Relaxed structures: InGaSe2

In InGaSe2, every Se atom was replaced by S or Te. Each began in the structure of InGaSe2, and the atoms and the lattice relaxed within its symmetry.

InGaTe2 (Pmn21), relaxed in PBEsol (VASP):
{"group": "Pmn2_1", "cell": {"a": 4.267, "b": 4.388, "c": 11.582}, "sites": [["Ga", "2a", 0, 0.8528, 0.1209], ["In", "2a", 0, 0.7213, 0.8896], ["Te", "2a", 0, 0.7389, 0.6345], ["Te", "2a", 0, 0.7543, 0.355]]}

InGaS2 (Pmn21), held on the lattice of InGaSe2, relaxed in PBEsol (VASP):
{"group": "Pmn2_1", "cell": {"a": 3.967, "b": 4.514, "c": 10.596}, "sites": [["Ga", "2a", 0, 0.8641, 0.1261], ["In", "2a", 0, 0.6579, 0.8851], ["S", "2a", 0, 0.6879, 0.3343], ["S", "2a", 0, 0.8396, 0.6545]]}
